Computed properties of Ca2Sn4Se3S3 (P2/m)

Ca2Sn4Se3S3 was modelled from CaSn2Se3 (P-3m1) by making a 1 + 1 superlattice of Se and S (11-20) planes ({110} on the underlying cubic axes).

Method
We optimised the atoms and lattice with plane-wave HSE06 in our DFT code, keeping the symmetry. For comparison we relaxed it with r2SCAN (our DFT code) and the machine-learned potential PET-MAD-S 1.6.

Computing times, on virtual CPUs of a shared AMD EPYC server
Method | k-points | One run
HSE06 (our DFT code) | 7×4×3 | 2.2 min on 6 CPUs
HSE06 (VASP) | 4×2×2 | not given
r2SCAN (our DFT code) | 7×4×3 | 96 s on 1 CPU
HLE17 (VASP) | 7×4×3 | not given
mBJ (VASP) | 7×4×3 | not given
DD-r2SCANH (VASP) | 4×2×2 | not given
PET-MAD-S 1.6 | n/a | under 1 s on 1 CPU
One run is the wall time to compute the 12-atom cell from scratch, at fixed geometry with those k-points, plus any analysis of its bands, orbitals and charges, which differs between methods. One run of DD-r2SCANH (VASP) leaves out the run for its permittivity. Semilocal runs correct the energies, forces and stresses of HSE06 (VASP) for a coarse k-mesh, and a single run's time leaves them out.

The formation energy's elemental references include the S8 molecule.

Properties
Band gap (eV): HSE06 gives 0.77, r2SCAN gives 0.59
Formation energy (eV/atom): HSE06 gives −0.955, r2SCAN gives −1.023, PET-MAD-S 1.6 gives −1.036
Volume per atom (Å³): HSE06 gives 25.93, r2SCAN gives 25.91, PET-MAD-S 1.6 gives 25.92
Bulk modulus (GPa): PET-MAD-S 1.6 gives 54

In HSE06 the gap is direct in this ordered cell; the valence edge is mainly Sn s, Se p and S p; the conduction edge is mainly Sn p. LDA in the program VASP disagrees on the band gap, giving 0.15 eV. HLE17 in the program VASP disagrees on the band gap, giving 1.20 eV.

Stability
At 0 K, PBEsol in our DFT code finds it unstable, with imaginary vibration at the zone centre (down to 26i cm⁻¹).

Structure
The crystal is monoclinic (P2/m). Its primitive cell in extended XYZ format, in Å:
12
Lattice="0 0 -4.1759 0.0004 -7.2353 0 -10.297 0.0006 0" pbc="T T T"
Ca 0 0 0
Ca 0 -3.618 -2.088
S -5.149 0 0
S -8.654 -2.407 0
S -1.643 -4.828 0
Se -5.148 -3.617 -2.088
Se -8.629 -6.031 -2.088
Se -1.668 -1.204 -2.088
Sn -3.434 -2.402 0
Sn -3.415 -6.025 -2.088
Sn -6.863 -4.833 0
Sn -6.882 -1.209 -2.088